Computed properties of Sr4Li3AgTe4F4 (I-42m)

This crystal was built from SrCuTeF (P4/nmm) by replacing Cu by Li, then replacing 25% of the Li by Ag in an ordered pattern.

We optimised the atoms and lattice with plane-wave HSE06 in VASP, keeping the symmetry. We then ran the hybrid RS-DDH (VASP) on the result. For comparison we relaxed it with r2SCAN (VASP) and the machine-learned potential PET-MAD-S 1.6.

Computing times, on virtual CPUs of a shared Intel Xeon server
Method | k-points | One run
HSE06 (VASP) | 3×3×3 | 8.7 min on 16 CPUs
r2SCAN (VASP) | 4×4×4 | 3.8 min on 6 CPUs
RS-DDH (VASP) | 2×2×2 | 3 min on 6 CPUs
PET-MAD-S 1.6 | n/a | under 1 s on 1 CPU
One run is the wall time to compute the 16-atom cell from scratch, at fixed geometry with those k-points, plus any analysis of its bands, orbitals and charges, which differs between methods. One run of RS-DDH (VASP) leaves out the run for its permittivity. Semilocal runs correct the energies, forces and stresses of HSE06 (VASP) for a coarse k-mesh, and a single run's time leaves them out.

Spin-orbit coupling is left out of the properties listed below, though the crystal holds Te. RS-DDH is a range-separated dielectric-dependent hybrid on PBE, with a quarter of exact exchange within the Thomas-Fermi range and a share 1/ε∞ beyond it. By the cell's electronic permittivity in PBEsol, 1/ε∞ is 19.0%. The HSE06 k-mesh is coarse, which can put its gap about 0.05 eV off.

{"space_group": "I-42m (No. 121)", "abc_angstrom": [6.11, 6.11, 19.147], "angles": [90, 90, 90], "sites": [["F", "4e", 0, 0, 0.2502], ["F", "4d", 0, 0.5, 0.25], ["Ag", "2a", 0, 0, 0], ["Li", "2b", 0, 0, 0.5], ["Li", "4c", 0, 0.5, 0], ["Sr", "8i", 0.2528, 0.2528, 0.3187], ["Te", "8i", 0.2568, 0.2568, 0.0923]]}

Sr has 4 F at 2.51 to 2.55 Å.

Property | Method and value
Band gap (eV) | HSE06 gives 3.29, r2SCAN gives 2.97, RS-DDH gives 3.67
Formation energy (eV/atom) | HSE06 gives −2.379, r2SCAN gives −2.476, PET-MAD-S 1.6 gives −2.489
Volume per atom (Å³) | HSE06 gives 22.34, r2SCAN gives 22.27, PET-MAD-S 1.6 gives 22.29
Bulk modulus (GPa) | PET-MAD-S 1.6 gives 45
Harmonic-mean electron mass (m_e) | r2SCAN gives 0.346

In HSE06 the conduction edge is mainly Te s and Ag s.

At 0 K, PET-MAD-S 1.6 finds no imaginary vibration in a supercell of 64 atoms. Its HSE06 energy of mixing from SrLiTeF and SrAgTeF in the P4/nmm structure is −5 meV/atom.